Relaxed structures: PtPd2Hg

Films of PtPd2Hg with (010) faces were cut to different thicknesses. Each has the bulk's composition, and bare surfaces. Indices refer to the conventional cell of the ordered crystal (C2/m). On the hexagonal axes of the simpler crystal in which Pt and Hg aren't told apart, (010) is of the type {11-20}. The in-plane lattice was held at the bulk's, and all atoms relaxed.

The (010) surface of PtPd2Hg (C2/m), 4.4 Å film, relaxed in PBE (Quantum ESPRESSO):
12
Lattice="5.0091 -0.0025 0 -1.6585 9.1555 0 0 0 15.9128" pbc="T T F"
Hg -0.829 4.578 6.348
Pd 0.962 2.313 6.597
Pd 2.388 6.84 6.597
Pt 2.505 -0.001 6.667
Hg 0 0 7.956
Pd 3.407 2.345 7.956
Pt 1.675 4.577 7.956
Pd -0.056 6.808 7.956
Pt 2.505 -0.001 9.245
Pd 0.962 2.313 9.316
Pd 2.388 6.84 9.316
Hg -0.829 4.578 9.564

The (010) surface of PtPd2Hg (C2/m), 5.8 Å film, relaxed in PBE (Quantum ESPRESSO):
16
Lattice="5.0091 -0.0025 0 -1.6585 9.1555 0 0 0 17.3692" pbc="T T F"
Hg -0.829 4.578 6.359
Pd 0.931 2.354 6.606
Pd 2.419 6.799 6.606
Pt 2.505 -0.001 6.731
Hg 0 0 7.774
Pd 3.338 2.337 7.934
Pt 1.675 4.577 7.936
Pd 0.012 6.816 7.934
Pt 2.505 -0.001 9.433
Pd 0.842 2.238 9.435
Pd 2.509 6.915 9.435
Hg -0.829 4.578 9.596
Pt 1.675 4.577 10.638
Pd 3.249 2.221 10.763
Pd 0.102 6.932 10.763
Hg 0 0 11.01

The (010) surface of PtPd2Hg (C2/m), 7.3 Å film, relaxed in PBE (Quantum ESPRESSO):
20
Lattice="5.0091 -0.0025 0 -1.6585 9.1555 0 0 0 18.8256" pbc="T T F"
Hg -0.829 4.578 6.297
Pd 0.958 2.36 6.645
Pd 2.393 6.793 6.645
Pt 2.505 -0.001 6.772
Hg 0 0 7.794
Pd 3.404 2.324 7.932
Pd -0.053 6.829 7.932
Pt 1.675 4.577 7.982
Pt 2.505 -0.001 9.413
Pd 0.95 2.273 9.413
Hg -0.829 4.578 9.413
Pd 2.4 6.88 9.413
Pt 1.675 4.577 10.843
Pd 3.404 2.324 10.894
Pd -0.053 6.829 10.894
Hg 0 0 11.032
Pt 2.505 -0.001 12.053
Pd 0.958 2.36 12.18
Pd 2.393 6.793 12.18
Hg -0.829 4.578 12.528

The (010) surface of PtPd2Hg (C2/m), 8.7 Å film, relaxed in PBE (Quantum ESPRESSO):
24
Lattice="5.0091 -0.0025 0 -1.6585 9.1555 0 0 0 20.282" pbc="T T F"
Hg -0.829 4.578 6.304
Pd 0.954 2.392 6.639
Pd 2.397 6.761 6.639
Pt 2.505 -0.001 6.761
Hg 0 0 7.711
Pd 3.375 2.327 7.957
Pd -0.025 6.826 7.957
Pt 1.675 4.577 8.056
Pt 2.505 -0.001 9.434
Pd 0.887 2.281 9.42
Pd 2.463 6.872 9.42
Hg -0.829 4.578 9.452
Hg 0 0 10.83
Pt 1.675 4.577 10.848
Pd 3.293 2.294 10.862
Pd 0.058 6.859 10.862
Pt 2.505 -0.001 12.226
Pd 0.805 2.249 12.325
Pd 2.546 6.904 12.325
Hg -0.829 4.578 12.571
Pt 1.675 4.577 13.521
Pd 3.226 2.183 13.643
Pd 0.125 6.97 13.643
Hg 0 0 13.978
